Relaxed structures: Pb5SeTe4

The amount of Al in Pb5SeTe4 was varied, by putting it in place of one Pb atom (site 1 of 3) in cells of 30 and 10 atoms. In each cell the atoms and the lattice relaxed.

Pb5SeTe4 (R-3m), relaxed in PBE (CP2K):
{"group": "R-3m", "cell": {"a": 4.608, "c": 56.386}, "sites": [["Pb", "3b", 0, 0, 0.5], ["Pb", "6c", 0, 0, 0.0985], ["Pb", "6c", 0, 0, 0.3033], ["Se", "3a", 0, 0, 0], ["Te", "6c", 0, 0, 0.2007], ["Te", "6c", 0, 0, 0.3977]]}

Al substituting for Pb (site 1 of 3) in Pb5SeTe4 (R-3m), 6.67% Al, relaxed in PBEsol (Quantum ESPRESSO):
30
Lattice="-0.0004 -7.7543 -0.0029 6.7161 3.8775 0.0058 -2.2269 -1.2857 18.2144" pbc="T T T"
Pb 0.011 -5.191 1.605
Pb 2.225 -1.271 1.607
Pb 4.496 2.596 1.616
Te 0.016 -2.597 3.501
Te 4.475 -2.564 3.503
Te 2.236 1.291 3.514
Pb 2.264 -3.888 5.398
Pb -0.026 -0.015 5.404
Pb 4.48 0.028 5.401
Te 0.004 -5.172 7.261
Te 2.239 -1.287 7.263
Te 4.485 2.59 7.388
Pb 0.052 -2.618 9.182
Pb 4.475 -2.523 9.185
Pb 2.175 1.256 9.2
Te 2.436 -3.989 11.148
Te -0.165 -0.095 11.11
Te 4.479 0.227 11.151
Pb 0.007 -5.163 12.846
Pb 2.248 -1.289 12.849
Al 4.485 2.589 12.851
Te 4.49 -2.806 14.53
Te -0.186 -2.463 14.527
Te 2.412 1.392 14.568
Pb 2.217 -3.841 16.516
Pb 0.075 0.043 16.504
Pb 4.498 -0.036 16.519
Se 4.473 2.583 18.093
Se 0.019 -5.16 18.178
Se 2.257 -1.281 18.181

Al substituting for Pb (site 1 of 3) in Pb5SeTe4 (R-3m), 6.67% Al, relaxed in PBE (CP2K):
30
Lattice="-0.0017 -7.9341 -0.0049 6.8738 3.9686 0.0097 -2.2714 -1.3114 18.6495" pbc="T T T"
Pb 0.028 -5.286 1.664
Pb 2.309 -1.299 1.669
Pb 4.611 2.662 1.665
Te 0 -2.657 3.589
Te 4.571 -2.637 3.594
Te 2.276 1.314 3.604
Pb 2.316 -3.965 5.54
Pb 0.003 0.002 5.544
Pb 4.596 0.023 5.545
Te -0.008 -5.295 7.436
Te 2.282 -1.325 7.441
Te 4.58 2.644 7.549
Pb 0.049 -2.664 9.402
Pb 4.59 -2.591 9.407
Pb 2.266 1.308 9.414
Te 2.477 -4.084 11.404
Te -0.179 -0.103 11.37
Te 4.574 0.222 11.409
Al 4.631 2.674 13.143
Pb 0.022 -5.269 13.151
Pb 2.32 -1.312 13.156
Te 4.584 -2.884 14.86
Te -0.208 -2.523 14.855
Te 2.443 1.41 14.918
Pb 2.318 -3.937 16.921
Pb 4.622 0.01 16.926
Pb 0.104 0.06 16.883
Se 4.565 2.635 18.548
Se 0.008 -5.286 18.604
Se 2.299 -1.315 18.609

Al substituting for Pb (site 1 of 3) in Pb5SeTe4 (R-3m), 20% Al, relaxed in PBEsol (Quantum ESPRESSO):
10
Lattice="4.3229 0 0 2.1614 -3.7437 0 -2.1614 1.2479 -18.6107" pbc="T T T"
Pb 0 0 -16.991
Te 2.161 -1.248 -15.034
Pb 4.323 -2.496 -13.033
Te 0 0 -11.054
Pb 2.161 -1.248 -9.094
Te 4.323 -2.496 -7.02
Al 0 0 -5.493
Te 2.161 -1.248 -3.984
Pb 4.323 -2.496 -1.869
Se 0 0 -0.177

Al substituting for Pb (site 1 of 3) in Pb5SeTe4 (R-3m), 20% Al, relaxed in PBE (CP2K):
10
Lattice="4.4408 0 0 2.2204 -3.8458 0 -2.2204 1.2819 -18.8826" pbc="T T T"
Pb 0 0 -17.228
Te 2.22 -1.282 -15.258
Pb 4.441 -2.564 -13.207
Te 0 0 -11.239
Pb 2.22 -1.282 -9.217
Te 4.441 -2.564 -7.163
Al 0 0 -5.571
Te 2.22 -1.282 -4.03
Pb 4.441 -2.564 -1.888
Se 0 0 -0.172
